Relaxed structures: ZrNCl

One point defect at a time was put into ZrNCl: Zr interstitial; O interstitial. The perfect cell has 24 atoms. Its lattice was held, and the atoms relaxed.

ZrNCl (R-3m), relaxed in PBE+D3(BJ) (GPAW):
{"group": "R-3m", "cell": {"a": 3.593, "c": 27.492}, "sites": [["Cl", "6c", 0, 0, 0.3871], ["N", "6c", 0, 0, 0.1978], ["Zr", "6c", 0, 0, 0.1192]]}

A neutral Zr interstitial in ZrNCl (R-3m), 24-atom cell, spin-polarized, relaxed in PBE+D3(BJ) (GPAW):
{"group": "R-3m", "cell": {"a": 7.186, "c": 27.492}, "sites": [["Cl", "6c", 0, 0, 0.3873], ["Cl", "18h", 0.0151, 0.5075, 0.3835], ["N", "6c", 0, 0, 0.2011], ["N", "18h", 0.0062, 0.5031, 0.8009], ["Zr", "3a", 0, 0, 0], ["Zr", "6c", 0, 0, 0.1232], ["Zr", "18h", 0.007, 0.5035, 0.121]]}

A neutral O interstitial in ZrNCl (R-3m), 24-atom cell, relaxed in PBE+D3(BJ) (GPAW):
25
Lattice="-7.1855 0 0 -3.5928 6.2229 0 3.5928 2.0743 -9.1642" pbc="T T T"
Cl -4.822 7.588 -8.27
Cl -3.602 4.143 -7.69
Cl 0.04 4.212 -7.673
Cl -1.721 7.262 -7.673
O -5.905 6.962 -7.12
Zr -3.592 2.047 -5.862
Zr 0.032 2.093 -5.895
Zr -5.412 5.2 -5.862
Zr -1.82 5.172 -5.896
N -1.79 3.095 -5.472
N -3.604 6.237 -5.472
N -5.392 3.11 -5.427
N -7.248 6.187 -5.366
N -3.588 2.065 -3.718
N -0.002 2.073 -3.734
N -5.394 5.195 -3.718
N -1.835 5.164 -3.717
Zr -5.388 3.112 -3.285
Zr -1.8 3.1 -3.289
Zr -7.208 6.21 -3.26
Zr -3.605 6.226 -3.289
Cl -1.8 1.035 -1.471
Cl -5.407 1.08 -1.514
Cl -7.157 4.111 -1.514
Cl -3.593 4.148 -1.471
